Crystal record: Ta8C3N5 (Pmm2)

Ta8C3N5 was built from Nb8C3N5 (Pmmm; itself made from NbN by substitution) by replacing Nb by Ta, then rearranging the C and N atoms into a pattern of space group Pmm2.

We optimised the atoms and lattice with plane-wave PBE in VASP, keeping the symmetry. For comparison we relaxed it with the machine-learned potential MACE-MPA-0.

Computing times, on virtual CPUs of a shared server
Method | k-points | One run
PBE (VASP) | 10×7×3 | 3.5 min on 4 CPUs
MACE-MPA-0 | n/a | under 1 s on 1 CPU
One run is the wall time to compute the 16-atom cell from scratch, at fixed geometry with those k-points, plus any analysis of its bands, orbitals and charges, which differs between methods.

A machine-learned potential finds that this structure, once disturbed, distorts and gains at least 10 meV per atom. The density of states is a broadened average over interpolated bands, and can be 20% or more from the value at the Fermi level itself. The formation energy's elemental references include diamond-cubic C.

data_Ta8C3N5
_symmetry_space_group_name_H-M 'Pmm2'
_symmetry_Int_Tables_number 25
_cell_length_a 3.139
_cell_length_b 4.429
_cell_length_c 12.688
_cell_angle_alpha 90
_cell_angle_beta 90
_cell_angle_gamma 90
loop_
_atom_site_label
_atom_site_fract_x
_atom_site_fract_y
_atom_site_fract_z
C1 0 0 0.3793
N1 0 0 0.6258
C2 0.5 0.5 0.0015
N2 0 0 0.1323
N3 0.5 0.5 0.2485
C3 0.5 0.5 0.5085
N4 0.5 0.5 0.7587
N5 0 0 0.8757
Ta1 0 0.5 0.117
Ta2 0.5 0 0.2633
Ta3 0 0.5 0.386
Ta4 0.5 0 0.4963
Ta5 0 0.5 0.6304
Ta6 0.5 0 0.75
Ta7 0 0.5 0.8861
Ta8 0.5 0 0.0032

Formation energy (eV/atom): PBE gives −0.800, MACE-MPA-0 gives −0.858
Volume per atom (Å³): PBE gives 11.02, MACE-MPA-0 gives 11.10
Density of states within 0.4 eV of E_F (states/eV per atom): PBE gives 0.36

It has no band gap in PBE, and the states at the Fermi level are mainly Ta d.

At 0 K, MACE-MPA-0 finds it unstable, with imaginary vibration at the zone centre (down to 85i cm⁻¹). In PBE another ordering, of space group Pmmm, lies 10 meV/atom lower.